Relaxed structures: W2MoS6

Sheets with different numbers of (001) layers were taken from layered W2MoS6, stacked as in the bulk. Indices refer to the conventional cell of the ordered crystal (Cm). On the hexagonal axes of the simpler crystal in which Mo and W aren't told apart, (001) is of the type {0001}. Each sheet stands free in vacuum, and its atoms and in-plane lattice relaxed.

W2MoS6 (Cm), relaxed in rev-vdW-DF2 (VASP):
{"group": "Cm", "cell": {"a": 5.496, "b": 9.519, "c": 6.427, "beta": 106.58}, "sites": [["Mo", "2a", 0.3327, 0, 0.998], ["S", "2a", 0.0841, 0, 0.2532], ["S", "2a", 0.4137, 0.5, 0.7427], ["S", "4b", 0.0847, 0.3331, 0.2532], ["S", "4b", 0.4143, 0.1669, 0.7427], ["W", "4b", 0.3327, 0.3333, 0.998]]}

A sheet of W2MoS6 (Cm), 1 layer, relaxed in rev-vdW-DF2 (VASP):
9
Lattice="5.4875 0 0 -2.7438 4.7523 0 0 0 16.1449" pbc="T T F"
S 1.83 0 6.499
S 4.571 1.586 6.499
S 1.827 3.167 6.499
Mo 5.486 0 8.073
W 2.743 1.584 8.073
W -0.001 3.168 8.073
S 1.83 0 9.646
S 4.571 1.586 9.646
S 1.827 3.167 9.646

A sheet of W2MoS6 (Cm), 2 layers, relaxed in rev-vdW-DF2 (VASP):
18
Lattice="5.4911 0 0 -2.7456 4.7554 0 0 0 22.3052" pbc="T T F"
S 1.832 0 6.486
S 4.574 1.587 6.486
S 1.828 3.168 6.486
Mo 5.49 0 8.059
W 2.745 1.585 8.06
W -0.001 3.17 8.06
S 1.831 0 9.632
S 4.574 1.587 9.633
S 1.828 3.169 9.633
S 3.66 0 12.673
S 0.912 1.587 12.673
S 3.657 3.168 12.673
Mo 1.828 0 14.247
W 4.573 1.585 14.247
W 1.828 3.17 14.247
S 3.66 0 15.819
S 0.912 1.587 15.819
S 3.657 3.168 15.819
